Relaxed structures: MgCdZn2O4

In MgCdZn2O4, every Zn atom was replaced by Ca, Co, Cu or Sn. Each began in the structure of MgCdZn2O4, and the atoms and the lattice relaxed within its symmetry.

MgCdCu2O4 (P3m1), spin-polarized, relaxed in PBE (VASP):
{"group": "P3m1", "cell": {"a": 3.331, "c": 21.762}, "sites": [["Cd", "1a", 0, 0, 0.8892], ["Cd", "1c", "2/3", "1/3", 0.7412], ["Cu", "1a", 0, 0, 0.3717], ["Cu", "1a", 0, 0, 0.6045], ["Cu", "1c", "2/3", "1/3", 0.2547], ["Cu", "1c", "2/3", "1/3", 0.4873], ["Mg", "1a", 0, 0, 0.1379], ["Mg", "1c", "2/3", "1/3", 0.0188], ["O", "1a", 0, 0, 0.2299], ["O", "1a", 0, 0, 0.4625], ["O", "1a", 0, 0, 0.694], ["O", "1a", 0, 0, 0.9926], ["O", "1c", "2/3", "1/3", 0.11], ["O", "1c", "2/3", "1/3", 0.3467], ["O", "1c", "2/3", "1/3", 0.5775], ["O", "1c", "2/3", "1/3", 0.8422]]}

MgCdSn2O4 (P3m1), unstable to distortion according to a learned potential, relaxed in PBE (VASP):
{"group": "P3m1", "cell": {"a": 3.455, "c": 27.922}, "sites": [["Cd", "1a", 0, 0, 0.8995], ["Cd", "1c", "2/3", "1/3", 0.7883], ["Mg", "1a", 0, 0, 0.0848], ["Mg", "1c", "2/3", "1/3", 0.9976], ["O", "1a", 0, 0, 0.1579], ["O", "1a", 0, 0, 0.4726], ["O", "1a", 0, 0, 0.7499], ["O", "1a", 0, 0, 0.9822], ["O", "1c", "2/3", "1/3", 0.0692], ["O", "1c", "2/3", "1/3", 0.3149], ["O", "1c", "2/3", "1/3", 0.6456], ["O", "1c", "2/3", "1/3", 0.8661], ["Sn", "1a", 0, 0, 0.3508], ["Sn", "1a", 0, 0, 0.674], ["Sn", "1c", "2/3", "1/3", 0.1991], ["Sn", "1c", "2/3", "1/3", 0.5082]]}

MgCdSn2O4 (P3m1), held on the lattice of MgCdZn2O4, relaxed in PBE (VASP):
{"group": "P3m1", "cell": {"a": 3.359, "c": 21.973}, "sites": [["Cd", "1a", 0, 0, 0.8935], ["Cd", "1c", "2/3", "1/3", 0.7657], ["Mg", "1a", 0, 0, 0.0907], ["Mg", "1c", "2/3", "1/3", 0.9984], ["O", "1a", 0, 0, 0.1793], ["O", "1a", 0, 0, 0.4657], ["O", "1a", 0, 0, 0.7286], ["O", "1a", 0, 0, 0.9938], ["O", "1c", "2/3", "1/3", 0.0863], ["O", "1c", "2/3", "1/3", 0.3091], ["O", "1c", "2/3", "1/3", 0.6572], ["O", "1c", "2/3", "1/3", 0.8621], ["Sn", "1a", 0, 0, 0.3666], ["Sn", "1a", 0, 0, 0.6301], ["Sn", "1c", "2/3", "1/3", 0.2164], ["Sn", "1c", "2/3", "1/3", 0.517]]}
